Relaxed structures: CaMo2Ge2C

In CaMo2Ge2C, one C atom in 4 was replaced by B, N or S. All runs used one cell of 24 atoms, in which the atoms and the lattice relaxed.

CaMo2Ge2C (P4/mmm), relaxed in HSE06 (our DFT code):
{"group": "P4/mmm", "cell": {"a": 4.183, "c": 5.633}, "sites": [["C", "1b", 0, 0, 0.5], ["Ca", "1a", 0, 0, 0], ["Ge", "2h", 0.5, 0.5, 0.2192], ["Mo", "2e", 0, 0.5, 0.5]]}

CaMo2Ge2C (P4/mmm), relaxed in LDA (CP2K):
{"group": "P4/mmm", "cell": {"a": 4.147, "c": 5.572}, "sites": [["C", "1b", 0, 0, 0.5], ["Ca", "1a", 0, 0, 0], ["Ge", "2h", 0.5, 0.5, 0.2165], ["Mo", "2e", 0, 0.5, 0.5]]}

B substituting for C in CaMo2Ge2C (P4/mmm), 1 in 4, relaxed in r2SCAN (our DFT code):
{"group": "I4/mmm", "cell": {"a": 8.437, "c": 11.29}, "sites": [["B", "2a", 0, 0, 0], ["C", "2b", 0, 0, 0.5], ["C", "4c", 0, 0.5, 0], ["Ca", "4d", 0, 0.5, 0.25], ["Ca", "4e", 0, 0, 0.2522], ["Ge", "16m", 0.2488, 0.2488, 0.1404], ["Mo", "8i", 0, 0.2577, 0], ["Mo", "8j", 0, 0.2476, 0.5]]}

B substituting for C in CaMo2Ge2C (P4/mmm), 1 in 4, relaxed in PBEsol (our DFT code):
{"group": "I4/mmm", "cell": {"a": 8.392, "c": 11.197}, "sites": [["B", "2a", 0, 0, 0], ["C", "2b", 0, 0, 0.5], ["C", "4c", 0, 0.5, 0], ["Ca", "4d", 0, 0.5, 0.25], ["Ca", "4e", 0, 0, 0.2523], ["Ge", "16m", 0.2486, 0.2486, 0.1401], ["Mo", "8i", 0, 0.2577, 0], ["Mo", "8j", 0, 0.2479, 0.5]]}

B substituting for C in CaMo2Ge2C (P4/mmm), 1 in 4, relaxed in HSE06 (our DFT code):
{"group": "I4/mmm", "cell": {"a": 8.411, "c": 11.244}, "sites": [["B", "2a", 0, 0, 0], ["C", "2b", 0, 0, 0.5], ["C", "4c", 0, 0.5, 0], ["Ca", "4d", 0, 0.5, 0.25], ["Ca", "4e", 0, 0, 0.2517], ["Ge", "16m", 0.2487, 0.2487, 0.1396], ["Mo", "8i", 0, 0.2579, 0], ["Mo", "8j", 0, 0.2475, 0.5]]}

N substituting for C in CaMo2Ge2C (P4/mmm), 1 in 4, relaxed in r2SCAN (our DFT code):
{"group": "I4/mmm", "cell": {"a": 8.36, "c": 11.347}, "sites": [["C", "2b", 0, 0, 0.5], ["C", "4c", 0, 0.5, 0], ["Ca", "4d", 0, 0.5, 0.25], ["Ca", "4e", 0, 0, 0.2493], ["Ge", "16m", 0.2499, 0.2499, 0.3579], ["Mo", "8i", 0, 0.2496, 0], ["Mo", "8j", 0, 0.2501, 0.5], ["N", "2a", 0, 0, 0]]}

N substituting for C in CaMo2Ge2C (P4/mmm), 1 in 4, relaxed in PBEsol (our DFT code):
{"group": "I4/mmm", "cell": {"a": 8.31, "c": 11.271}, "sites": [["C", "2b", 0, 0, 0.5], ["C", "4c", 0, 0.5, 0], ["Ca", "4d", 0, 0.5, 0.25], ["Ca", "4e", 0, 0, 0.25], ["Ge", "16m", 0.2498, 0.2498, 0.3583], ["Mo", "8i", 0, 0.2489, 0], ["Mo", "8j", 0, 0.2503, 0.5], ["N", "2a", 0, 0, 0]]}

N substituting for C in CaMo2Ge2C (P4/mmm), 1 in 4, relaxed in HSE06 (our DFT code):
{"group": "I4/mmm", "cell": {"a": 8.336, "c": 11.295}, "sites": [["C", "2b", 0, 0, 0.5], ["C", "4c", 0, 0.5, 0], ["Ca", "4d", 0, 0.5, 0.25], ["Ca", "4e", 0, 0, 0.2499], ["Ge", "16m", 0.2499, 0.2499, 0.3588], ["Mo", "8i", 0, 0.2489, 0], ["Mo", "8j", 0, 0.2505, 0.5], ["N", "2a", 0, 0, 0]]}

S substituting for C in CaMo2Ge2C (P4/mmm), 1 in 4, relaxed in r2SCAN (our DFT code):
{"group": "I4mm", "cell": {"a": 8.473, "c": 11.5}, "sites": [["C", "2a", 0, 0, 0.757], ["C", "4b", 0, 0.5, 0.2537], ["Ca", "2a", 0, 0, 0.5338], ["Ca", "2a", 0, 0, 0.9908], ["Ca", "4b", 0, 0.5, 0.4928], ["Ge", "8c", 0.247, 0.247, 0.1042], ["Ge", "8c", 0.2487, 0.2487, 0.8851], ["Mo", "8d", 0, 0.2456, 0.7478], ["Mo", "8d", 0, 0.266, 0.2399], ["S", "2a", 0, 0, 0.3127]]}

S substituting for C in CaMo2Ge2C (P4/mmm), 1 in 4, relaxed in PBEsol (our DFT code):
{"group": "I4mm", "cell": {"a": 8.409, "c": 11.424}, "sites": [["C", "2a", 0, 0, 0.7598], ["C", "4b", 0, 0.5, 0.2537], ["Ca", "2a", 0, 0, 0.5365], ["Ca", "2a", 0, 0, 0.9903], ["Ca", "4b", 0, 0.5, 0.4926], ["Ge", "8c", 0.2478, 0.2478, 0.1038], ["Ge", "8c", 0.2498, 0.2498, 0.3844], ["Mo", "8d", 0, 0.2469, 0.748], ["Mo", "8d", 0, 0.2641, 0.239], ["S", "2a", 0, 0, 0.3152]]}

S substituting for C in CaMo2Ge2C (P4/mmm), 1 in 4, relaxed in HSE06 (our DFT code):
{"group": "I4mm", "cell": {"a": 8.434, "c": 11.478}, "sites": [["C", "2a", 0, 0, 0.7551], ["C", "4b", 0, 0.5, 0.2515], ["Ca", "2a", 0, 0, 0.5345], ["Ca", "2a", 0, 0, 0.9918], ["Ca", "4b", 0, 0.5, 0.4935], ["Ge", "8c", 0.2475, 0.2475, 0.1048], ["Ge", "8c", 0.2493, 0.2493, 0.8847], ["Mo", "8d", 0, 0.2459, 0.7484], ["Mo", "8d", 0, 0.2652, 0.2395], ["S", "2a", 0, 0, 0.3144]]}

S substituting for C in CaMo2Ge2C (P4/mmm), 1 in 4, relaxed in LDA (CP2K):
{"group": "I4mm", "cell": {"a": 8.361, "c": 11.34}, "sites": [["C", "2a", 0, 0, 0.7602], ["C", "4b", 0, 0.5, 0.2539], ["Ca", "2a", 0, 0, 0.537], ["Ca", "2a", 0, 0, 0.9905], ["Ca", "4b", 0, 0.5, 0.4924], ["Ge", "8c", 0.2476, 0.2476, 0.1031], ["Ge", "8c", 0.2499, 0.2499, 0.8851], ["Mo", "8d", 0, 0.2471, 0.7482], ["Mo", "8d", 0, 0.2639, 0.2385], ["S", "2a", 0, 0, 0.3154]]}
